Tetragonal KAu2P from first principles

The starting structure is a calculated one from the Open Quantum Materials Database.

Method
Structure relaxed by r2SCAN in the program VASP. Also run on that structure: the hybrid B3LYP (VASP) and MGGAC (VASP). Relaxed separately: PBEsol (VASP).

Computing times, on virtual CPUs of a shared Intel Xeon server
Method | k-points | One run
r2SCAN (VASP) | 5×5×5 | not given
r2SCAN (GPAW) | 5×5×5 | 8.8 min on 8 CPUs
PBEsol (VASP) | 5×5×5 | not given
MGGAC (VASP) | 5×5×5 | not given
TPSS (VASP) | 5×5×5 | not given
HSE06 (VASP) | 3×3×3 | not given
B3LYP (VASP) | 3×3×3 | not given
One run is the wall time to compute the 8-atom cell from scratch, at fixed geometry with those k-points, plus any analysis of its bands, orbitals and charges, which differs between methods. Semilocal runs correct the energies, forces and stresses of HSE06 (VASP) for a coarse k-mesh, and a single run's time leaves them out.

A machine-learned potential finds that this structure, once disturbed, distorts and gains at least 6 meV per atom. The formation energy's elemental references include orthorhombic P. B3LYP is a global hybrid with parameters that were fitted to molecules. MGGAC is a meta-GGA whose exchange comes from a model hole and depends on the kinetic energy density alone.

Structure
Tetragonal, I-42d (No. 122), with a = 5.795 Å, c = 14.569 Å
P 4b (0, 0, 1/2)
K 4a (0, 0, 0)
Au 8d (1/4, 0.031, 0.3750)

Stability
At 0 K, PBEsol finds almost no stiffness against one strain. TPSS in the program VASP and the hybrid HSE06 in the program VASP relax the crystal into a higher symmetry, or very nearly so.

Properties
Band gap (eV): r2SCAN gives 1.14, B3LYP gives 1.91, PBEsol gives 0.62, MGGAC gives 1.17
Formation energy (eV/atom): r2SCAN gives −0.427, PBEsol gives −0.320
Volume per atom (Å³): r2SCAN gives 30.57, PBEsol gives 29.89
Harmonic-mean electron mass (m_e): PBEsol gives 0.108, MGGAC gives 0.201
Harmonic-mean hole mass (m_e): r2SCAN gives 0.31, PBEsol gives 0.18, MGGAC gives 0.32
Highest TO phonon at Γ (cm⁻¹): PBEsol gives 470

In r2SCAN the valence edge is mainly Au d and Au s.